Relaxed structures: Li2CrCl4

In Li2CrCl4, every Cl atom was replaced by F, Br or I. Each began in the structure of Li2CrCl4, and the atoms and the lattice relaxed within its symmetry.

Li2CrCl4 (C2/m), spin-polarized, unstable to distortion according to a learned potential, relaxed in HSE06 (VASP):
{"group": "C2/m", "cell": {"a": 7.47, "b": 10.066, "c": 3.755, "beta": 94.17}, "sites": [["Cl", "4h", 0, 0.239, 0.5], ["Cl", "4i", 0.2395, 0, 0.9589], ["Cr", "2c", 0, 0, 0.5], ["Li", "4e", 0.25, 0.25, 0]]}

Li2CrCl4 (C2/m), spin-polarized, unstable to distortion according to a learned potential, relaxed in PBEsol (VASP):
{"group": "C2/m", "cell": {"a": 7.304, "b": 9.955, "c": 3.645, "beta": 92.7}, "sites": [["Cl", "4h", 0, 0.2383, 0.5], ["Cl", "4i", 0.2437, 0, 0.9456], ["Cr", "2c", 0, 0, 0.5], ["Li", "4e", 0.25, 0.25, 0]]}

Li2CrCl4 (C2/m), spin-polarized, unstable to distortion according to a learned potential, relaxed in r2SCAN (VASP):
{"group": "C2/m", "cell": {"a": 7.348, "b": 10.039, "c": 3.701, "beta": 93.23}, "sites": [["Cl", "4h", 0, 0.2399, 0.5], ["Cl", "4i", 0.2439, 0, 0.9545], ["Cr", "2c", 0, 0, 0.5], ["Li", "4e", 0.25, 0.25, 0]]}

Li2CrF4 (C2/m), spin-polarized, unstable to distortion according to a learned potential, relaxed in PBEsol (VASP):
{"group": "C2/m", "cell": {"a": 6.118, "b": 8.191, "c": 3.075, "beta": 96.45}, "sites": [["Cr", "2c", 0, 0, 0.5], ["F", "4h", 0, 0.2375, 0.5], ["F", "4i", 0.2498, 0, 0.9471], ["Li", "4e", 0.25, 0.25, 0]]}

Li2CrF4 (C2/m), spin-polarized, unstable to distortion according to a learned potential, relaxed in r2SCAN (VASP):
{"group": "C2/m", "cell": {"a": 5.946, "b": 8.177, "c": 3.134, "beta": 95.48}, "sites": [["Cr", "2c", 0, 0, 0.5], ["F", "4h", 0, 0.2408, 0.5], ["F", "4i", 0.2461, 0, 0.9628], ["Li", "4e", 0.25, 0.25, 0]]}

Li2CrBr4 (C2/m), spin-polarized, relaxed in PBEsol (VASP):
{"group": "C2/m", "cell": {"a": 7.741, "b": 10.597, "c": 3.855, "beta": 92.2}, "sites": [["Br", "4h", 0, 0.2391, 0.5], ["Br", "4i", 0.2442, 0, 0.9487], ["Cr", "2c", 0, 0, 0.5], ["Li", "4e", 0.25, 0.25, 0]]}

Li2CrBr4 (C2/m), spin-polarized, relaxed in r2SCAN (VASP):
{"group": "C2/m", "cell": {"a": 7.851, "b": 10.695, "c": 3.931, "beta": 93.05}, "sites": [["Br", "4h", 0, 0.2401, 0.5], ["Br", "4i", 0.2439, 0, 0.9542], ["Cr", "2c", 0, 0, 0.5], ["Li", "4e", 0.25, 0.25, 0]]}

Li2CrI4 (C2/m), spin-polarized, relaxed in PBEsol (VASP):
{"group": "C2/m", "cell": {"a": 8.361, "b": 11.514, "c": 4.151, "beta": 91.66}, "sites": [["Cr", "2c", 0, 0, 0.5], ["I", "4h", 0, 0.2387, 0.5], ["I", "4i", 0.2426, 0, 0.9541], ["Li", "4e", 0.25, 0.25, 0]]}

Li2CrI4 (C2/m), spin-polarized, relaxed in r2SCAN (VASP):
{"group": "C2/m", "cell": {"a": 8.567, "b": 11.672, "c": 4.271, "beta": 92.8}, "sites": [["Cr", "2c", 0, 0, 0.5], ["I", "4h", 0, 0.2389, 0.5], ["I", "4i", 0.2429, 0, 0.9525], ["Li", "4e", 0.25, 0.25, 0]]}

Li2CrBr4 (C2/m), held on the lattice of Li2CrCl4, spin-polarized, relaxed in HSE06 (VASP):
{"group": "C2/m", "cell": {"a": 7.471, "b": 10.068, "c": 3.755, "beta": 94.16}, "sites": [["Br", "4h", 0, 0.25, 0.5], ["Br", "4i", 0.2444, 0.5, 0.0284], ["Cr", "2c", 0, 0, 0.5], ["Li", "4e", 0.25, 0.25, 0]]}

Li2CrBr4 (C2/m), held on the lattice of Li2CrCl4, spin-polarized, relaxed in PBEsol (VASP):
{"group": "C2/m", "cell": {"a": 7.303, "b": 9.956, "c": 3.644, "beta": 92.7}, "sites": [["Br", "4h", 0, 0.2508, 0.5], ["Br", "4i", 0.2422, 0.5, 0.0282], ["Cr", "2c", 0, 0, 0.5], ["Li", "4e", 0.25, 0.25, 0]]}

Li2CrBr4 (C2/m), held on the lattice of Li2CrCl4, spin-polarized, relaxed in r2SCAN (VASP):
{"group": "C2/m", "cell": {"a": 7.348, "b": 10.038, "c": 3.701, "beta": 93.22}, "sites": [["Br", "4h", 0, 0.2504, 0.5], ["Br", "4i", 0.2413, 0.5, 0.0301], ["Cr", "2c", 0, 0, 0.5], ["Li", "4e", 0.25, 0.25, 0]]}
